Relaxed structures: Cr4ZnC2P

Films of Cr4ZnC2P with (11-20) faces were cut to different thicknesses. Each has the bulk's composition, and bare surfaces. Indices refer to the conventional cell of the ordered crystal (P-6m2). The in-plane lattice was held at the bulk's, and all atoms relaxed.

The (11-20) surface of Cr4ZnC2P (P-6m2), 4.3 Å film, spin-polarized, relaxed in PBEsol:
24
Lattice="11.7743 0 0 0 4.9544 0 0 0 15.8608" pbc="T T F"
P 5.887 1.003 6.146
C 3.163 4.112 6.504
C 8.611 4.112 6.504
Cr 4.326 2.653 6.63
Cr 7.449 2.653 6.63
Zn 0 2.235 6.692
Cr 2.057 0.659 6.917
Cr 9.717 0.659 6.917
Cr 4.393 0.12 7.93
Cr 7.381 0.12 7.93
C 3.294 1.746 7.93
C 8.48 1.746 7.93
Cr 2.185 3.316 7.93
Cr 9.589 3.316 7.93
P 5.887 3.422 7.93
Zn 0 4.54 7.93
Cr 2.057 0.659 8.944
Cr 9.717 0.659 8.944
Zn 0 2.235 9.169
Cr 4.326 2.653 9.231
Cr 7.449 2.653 9.231
C 3.163 4.112 9.357
C 8.611 4.112 9.357
P 5.887 1.003 9.714

The (11-20) surface of Cr4ZnC2P (P-6m2), 5.7 Å film, spin-polarized, relaxed in PBEsol:
32
Lattice="11.7743 0 0 0 4.9544 0 0 0 17.2911" pbc="T T F"
P 5.887 1 6.144
C 3.148 4.076 6.489
C 8.626 4.076 6.489
Cr 2.103 0.679 6.629
Cr 9.671 0.679 6.629
Cr 4.294 2.593 6.679
Cr 7.481 2.593 6.679
Zn 0 2.277 6.931
Zn 0 4.75 7.801
Cr 4.316 0.07 7.884
Cr 7.458 0.07 7.884
C 3.188 1.705 7.881
C 8.587 1.705 7.881
P 5.887 3.375 7.935
Cr 2.192 3.342 8.005
Cr 9.583 3.342 8.005
Cr 2.192 0.864 9.286
Cr 9.583 0.864 9.286
P 5.887 0.898 9.356
Cr 4.316 2.547 9.407
Cr 7.458 2.547 9.407
C 3.188 4.182 9.41
C 8.587 4.182 9.41
Zn 0 2.273 9.49
Zn 0 4.754 10.36
Cr 4.294 0.116 10.612
Cr 7.481 0.116 10.612
Cr 2.103 3.157 10.662
Cr 9.671 3.157 10.662
C 3.148 1.598 10.802
C 8.626 1.598 10.802
P 5.887 3.478 11.147

The (11-20) surface of Cr4ZnC2P (P-6m2), 7.2 Å film, spin-polarized, relaxed in PBEsol:
40
Lattice="11.7743 0 0 0 4.9544 0 0 0 18.7215" pbc="T T F"
P 5.887 1.022 6.146
C 3.1 4.071 6.462
C 8.674 4.071 6.462
Cr 2.046 0.649 6.669
Cr 9.728 0.649 6.669
Cr 4.246 2.583 6.655
Cr 7.528 2.583 6.655
Zn 0 2.359 6.82
Cr 4.277 0.031 7.914
Cr 7.497 0.031 7.914
C 3.156 1.678 7.89
C 8.619 1.678 7.89
P 5.887 3.351 7.856
Cr 2.164 3.326 7.996
Cr 9.61 3.326 7.996
Zn 0 4.804 8.042
P 5.887 0.848 9.361
Cr 2.18 0.867 9.361
Cr 9.595 0.867 9.361
Zn 0 2.395 9.361
Cr 4.299 2.527 9.361
Cr 7.475 2.527 9.361
C 3.173 4.186 9.361
C 8.601 4.186 9.361
Cr 2.164 3.326 10.726
Cr 9.61 3.326 10.726
Zn 0 4.804 10.68
Cr 4.277 0.031 10.807
Cr 7.497 0.031 10.807
C 3.156 1.678 10.832
C 8.619 1.678 10.832
P 5.887 3.351 10.866
Zn 0 2.359 11.902
Cr 2.046 0.649 12.052
Cr 9.728 0.649 12.052
Cr 4.246 2.583 12.066
Cr 7.528 2.583 12.066
C 3.1 4.071 12.26
C 8.674 4.071 12.26
P 5.887 1.022 12.575
